Tetragonal Pd5BiSe2 from first principles

The starting structure is a calculated one from the Alexandria database (agm005980061).

Our DFT code relaxed the cell in r2SCAN+D3(BJ), with our DFT code's soft PAW datasets, plane waves to 500 eV, Gaussian smearing of 0.1 eV. That geometry also served for the hybrid HSE06+D3(BJ) (our DFT code) and LDA (VASP). A copy was also relaxed with rVV10 (our DFT code).

Computing times, on virtual CPUs of a shared AMD EPYC server
Method | k-points | One run
r2SCAN+D3(BJ) (our DFT code) | 9×9×9 | 1.8 min on 1 CPU
r2SCAN+D3(BJ) (VASP) | 9×9×9 | not given
rVV10 (our DFT code) | 9×9×9 | 81 s on 1 CPU
LDA (VASP) | 9×9×9 | not given
r2SCAN-L (VASP) | 9×9×9 | not given
r2SCAN+SOC (our DFT code) | 9×9×9 | 1.9 min on 2 CPUs
HSE06+D3(BJ) (our DFT code) | 9×9×9 | 60 s on 16 CPUs
PBEsol+DMFT (w2dynamics) | 8×8×8 | not given
One run is the wall time to compute the 8-atom cell from scratch, at fixed geometry with those k-points, plus any analysis of its bands, orbitals and charges, which differs between methods. DMFT's k-points and times are for primitive cells, which can have fewer atoms, and one run covers its bands and all the iterations of its loop.

HSE06+D3(BJ) tends to make a metal's bands too wide and its moments too large, so a GGA is often nearer to measurement. The density of states is a broadened average over interpolated bands, and can be 20% or more from the value at the Fermi level itself.

The crystal is tetragonal (I4/mmm). Its primitive cell in POSCAR format:
Pd5BiSe2
1.0
0 -4.1732 0
-4.1732 0 0
2.0866 -2.0866 -8.6023
Se Pd Bi
2 5 1
Direct
0.1907 0.8093 0.6186
0.8093 0.1907 0.3814
0 0 0
0.614 0.886 0.7721
0.386 0.114 0.2279
0.114 0.386 0.7721
0.886 0.614 0.2279
0.5 0.5 0

Formation energy (eV/atom): r2SCAN+D3(BJ) gives −0.275, rVV10 gives −0.216
Volume per atom (Å³): r2SCAN+D3(BJ) gives 18.73, rVV10 gives 19.96
Bulk modulus (GPa): rVV10 gives 47
Density of states at E_F (states/eV per atom): r2SCAN+D3(BJ) gives 0.47, HSE06+D3(BJ) gives 0.35, rVV10 gives 0.57, LDA gives 0.53
Shear modulus (GPa): rVV10 gives 15
Highest phonon at Γ (cm⁻¹): rVV10 gives 195

It has no band gap in r2SCAN+D3(BJ). It has none in HSE06+D3(BJ) either. Dynamical mean-field theory (PBEsol+DMFT in w2dynamics; U = 5.1 eV and J = 0.7 eV on Pd d; a static U of 3 eV on Se p) describes the paramagnet at 600 K. Such results depend on U and J, and some true Mott insulators stay metals. The paramagnet is a Fermi liquid. It has a mass enhancement of 1.1 and no large unscreened d moment.

At 0 K, rVV10 finds no imaginary vibration at the zone centre.